Crystal record: Zn2Cd2WO7 (Imm2)

Zn2Cd2WO7 was derived from Hg4TeO7 (F-43m; itself made from Be4TeO7 by substitution) by replacing Hg by Zn, then replacing Te by W, then replacing 50% of the Zn by Cd in an ordered pattern. Relaxed with LDA (VASP) in place of LDA (Quantum ESPRESSO), this cell has proportions that differ by 4%, so its geometry is uncertain.

Quantum ESPRESSO relaxed the cell in LDA, with GBRV 1.5 ultrasoft LDA pseudopotentials, cutoffs of 50 Ry for the orbitals and 400 Ry for the density, and Gaussian smearing of 0.02 eV. That geometry also served for the hybrid PBE0@PBE (GPAW). A copy was also relaxed with the machine-learned potential CHGNet 0.3.0.

Computing times, on virtual CPUs of a shared server
Method | k-points | One run
LDA (Quantum ESPRESSO) | 5×5×5 | not given
TASK (GPAW) | 5×5×5 | 17 min on 8 CPUs
PBE0@PBE (GPAW) | 3×3×3 | 5.8 min on 4 CPUs
CHGNet 0.3.0 | n/a | under 1 s on 1 CPU
One run is the wall time to compute the 12-atom cell from scratch, at fixed geometry with those k-points, plus any analysis of its bands, orbitals and charges, which differs between methods.

Spin-orbit coupling is left out of the properties listed below, though the crystal holds W.

The crystal is orthorhombic (Imm2). Its primitive cell in extended XYZ format, in Å:
12
Lattice="-3.2724 5.668 0 -6.1013 0.2561 -0.1044 -3.0393 2.0239 4.8957" pbc="T T T"
O -9.236 6.004 3.533
O -6.327 6.15 3.75
O -4.562 4.923 1.053
O -7.664 3.133 3.586
O -6.056 1.815 1.016
O -8.001 5.184 1.016
O -4.382 2.782 3.75
W -9.119 2.293 4.773
Zn -6.107 2.112 2.993
Zn -7.769 4.991 2.993
Cd -4.893 4.733 3.169
Cd -6.4 3.862 0.708

Property | Method and value
Band gap (eV) | LDA gives 1.78, PBE0@PBE gives 4.26
Formation energy (eV/atom) | LDA gives −1.635
Volume per atom (Å³) | LDA gives 13.86, CHGNet 0.3.0 gives 15.41
Harmonic-mean electron mass (m_e) | LDA gives 0.365

In LDA the gap is nearly direct; the valence edge is mainly O p. Local-orbital optB88-vdW in the program SIESTA has no result, as it relaxes the crystal to another structure.

At 0 K, CHGNet 0.3.0 finds it unstable, with imaginary vibration at the zone centre (down to 27i cm⁻¹).